Crystal record: PbTi3O8 (Cmmm)

PbTi3O8 was modelled from PbSn3O8 (Cmmm; itself made from SnO2 by substitution) by replacing Sn by Ti.

Structure relaxed by PBEsol in our DFT code. Also run on that structure: the hybrid HSE06 (our DFT code) and PBE+U (VASP; U = 4.2 eV on Ti d, U = 3.25 eV on V d). Relaxed separately: the machine-learned potential MACE-MPA-0.

Computing times, on virtual CPUs of a shared Intel Xeon (Granite Rapids) server
Method | k-points | One run
PBEsol (our DFT code) | 6×6×5 | 55 s on 1 CPU
PBE+U (VASP) | 6×6×5 | not given
HSE06 (our DFT code) | 4×4×3 | 2.4 min on 2 CPUs
MACE-MPA-0 | n/a | under 1 s on 1 CPU
One run is the wall time to compute the 12-atom cell from scratch, at fixed geometry with those k-points, plus any analysis of its bands, orbitals and charges, which differs between methods.

Spin-orbit coupling is left out of the properties listed below, though the crystal holds Pb.

The crystal is orthorhombic (Cmmm). Its primitive cell in fractional coordinates:
a, b, c = 4.684, 4.684, 6.135 Å; α, β, γ = 90°, 90°, 89.94°
O 0.1787 0.1787 0
O 0.8213 0.8213 0
O 0.7045 0.2955 0.725
O 0.2955 0.7045 0.725
O 0.1939 0.1939 0.5
O 0.8061 0.8061 0.5
O 0.7045 0.2955 0.275
O 0.2955 0.7045 0.275
Ti 0 0 0.7396
Ti 0.5 0.5 0.5
Ti 0 0 0.2604
Pb 0.5 0.5 0

Ti has 6 O at 1.93 to 2.03 Å; Pb has 6 O at 2.13 to 2.16 Å.

Band gap (eV): PBEsol gives 0.98, HSE06 gives 2.51, PBE+U gives 1.30
Formation energy (eV/atom): PBEsol gives −2.512
Volume per atom (Å³): PBEsol gives 11.21, MACE-MPA-0 gives 11.63
Highest TO phonon at Γ (cm⁻¹): PBEsol gives 757, MACE-MPA-0 gives 717

In PBEsol the gap is direct; the valence edge is mainly O p; the conduction edge is mainly Ti d and Pb s.

At 0 K, PBEsol finds it unstable, with imaginary vibration at the zone centre (down to 62i cm⁻¹).